Relaxed structures: BaMg2As2

One point defect at a time was put into BaMg2As2: As vacancy; Li interstitial. The perfect cell has 45 atoms. Its lattice was held, and the atoms relaxed.

BaMg2As2 (I4/mmm), relaxed in r2SCAN+D3(BJ)-ATM:
{"group": "I4/mmm", "cell": {"a": 4.308, "c": 13.706}, "sites": [["As", "4e", 0, 0, 0.3635], ["Ba", "2a", 0, 0, 0], ["Mg", "4d", 0, 0.5, 0.25]]}

A neutral As vacancy in BaMg2As2 (I4/mmm), 45-atom cell, relaxed in r2SCAN:
{"group": "I4mm", "cell": {"a": 12.996, "c": 13.794}, "sites": [["As", "2a", 0, 0, 0.2922], ["As", "8c", 0.165, 0.165, 0.5273], ["As", "8c", 0.1673, 0.1673, 0.8027], ["As", "8d", 0, 0.3274, 0.0311], ["As", "8d", 0, 0.336, 0.3053], ["Ba", "2a", 0, 0, 0.6641], ["Ba", "8c", 0.1727, 0.1727, 0.172], ["Ba", "8d", 0, 0.333, 0.6676], ["Mg", "4b", 0, 0.5, 0.4199], ["Mg", "8d", 0, 0.1641, 0.9127], ["Mg", "8d", 0, 0.1665, 0.4126], ["Mg", "16e", 0.1662, 0.333, 0.9181]]}

A neutral As vacancy in BaMg2As2 (I4/mmm), 45-atom cell, relaxed in PBEsol:
{"group": "I4mm", "cell": {"a": 12.911, "c": 13.516}, "sites": [["As", "2a", 0, 0, 0.2869], ["As", "8c", 0.1646, 0.1646, 0.5317], ["As", "8c", 0.167, 0.167, 0.7985], ["As", "8d", 0, 0.3273, 0.0358], ["As", "8d", 0, 0.3362, 0.3009], ["Ba", "2a", 0, 0, 0.6645], ["Ba", "8c", 0.1725, 0.1725, 0.1725], ["Ba", "8d", 0, 0.3328, 0.6676], ["Mg", "4b", 0, 0.5, 0.4202], ["Mg", "8d", 0, 0.1645, 0.9132], ["Mg", "8d", 0, 0.1665, 0.412], ["Mg", "16e", 0.1662, 0.333, 0.9183]]}

A neutral As vacancy in BaMg2As2 (I4/mmm), 45-atom cell, relaxed in r2SCAN+D3(BJ)-ATM:
{"group": "I4mm", "cell": {"a": 12.925, "c": 13.706}, "sites": [["As", "2a", 0, 0, 0.2912], ["As", "8c", 0.1649, 0.1649, 0.5279], ["As", "8c", 0.1671, 0.1671, 0.8022], ["As", "8d", 0, 0.3274, 0.0319], ["As", "8d", 0, 0.336, 0.3046], ["Ba", "2a", 0, 0, 0.6646], ["Ba", "8c", 0.1724, 0.1724, 0.1716], ["Ba", "8d", 0, 0.3328, 0.6675], ["Mg", "4b", 0, 0.5, 0.42], ["Mg", "8d", 0, 0.1639, 0.9133], ["Mg", "8d", 0, 0.1665, 0.4125], ["Mg", "16e", 0.1662, 0.333, 0.918]]}

A neutral Li interstitial in BaMg2As2 (I4/mmm), 45-atom cell, relaxed in r2SCAN:
{"group": "I4mm", "cell": {"a": 12.996, "c": 13.794}, "sites": [["As", "2a", 0, 0, 0.3636], ["As", "2a", 0, 0, 0.6347], ["As", "8c", 0.1605, 0.1605, 0.8587], ["As", "8c", 0.1671, 0.1671, 0.1407], ["As", "8d", 0, 0.3351, 0.364], ["As", "8d", 0, 0.3377, 0.6329], ["Ba", "2a", 0, 0, 0.0433], ["Ba", "8c", 0.1686, 0.1686, 0.4978], ["Ba", "8d", 0, 0.3312, 0.9988], ["Li", "2a", 0, 0, 0.8372], ["Mg", "4b", 0, 0.5, 0.2497], ["Mg", "8d", 0, 0.1691, 0.255], ["Mg", "8d", 0, 0.1734, 0.7377], ["Mg", "16e", 0.1651, 0.3334, 0.7504]]}

A neutral Li interstitial in BaMg2As2 (I4/mmm), 45-atom cell, relaxed in PBEsol:
{"group": "I4mm", "cell": {"a": 12.911, "c": 13.516}, "sites": [["As", "2a", 0, 0, 0.3674], ["As", "2a", 0, 0, 0.6292], ["As", "8c", 0.1596, 0.1596, 0.8628], ["As", "8c", 0.1675, 0.1675, 0.1368], ["As", "8d", 0, 0.3353, 0.3687], ["As", "8d", 0, 0.3382, 0.6282], ["Ba", "2a", 0, 0, 0.0448], ["Ba", "8c", 0.169, 0.169, 0.4975], ["Ba", "8d", 0, 0.3303, 0.999], ["Li", "2a", 0, 0, 0.8383], ["Mg", "4b", 0, 0.5, 0.2498], ["Mg", "8d", 0, 0.1695, 0.2551], ["Mg", "8d", 0, 0.1734, 0.7363], ["Mg", "16e", 0.1647, 0.3332, 0.7509]]}

A neutral Li interstitial in BaMg2As2 (I4/mmm), 45-atom cell, relaxed in r2SCAN+D3(BJ)-ATM:
{"group": "I4mm", "cell": {"a": 12.925, "c": 13.706}, "sites": [["As", "2a", 0, 0, 0.3641], ["As", "2a", 0, 0, 0.6337], ["As", "8c", 0.1603, 0.1603, 0.8595], ["As", "8c", 0.1673, 0.1673, 0.14], ["As", "8d", 0, 0.3351, 0.3647], ["As", "8d", 0, 0.3377, 0.6323], ["Ba", "2a", 0, 0, 0.0424], ["Ba", "8c", 0.1687, 0.1687, 0.4978], ["Ba", "8d", 0, 0.331, 0.9989], ["Li", "2a", 0, 0, 0.8375], ["Mg", "4b", 0, 0.5, 0.2497], ["Mg", "8d", 0, 0.1691, 0.2549], ["Mg", "8d", 0, 0.1733, 0.7375], ["Mg", "16e", 0.165, 0.3334, 0.7506]]}
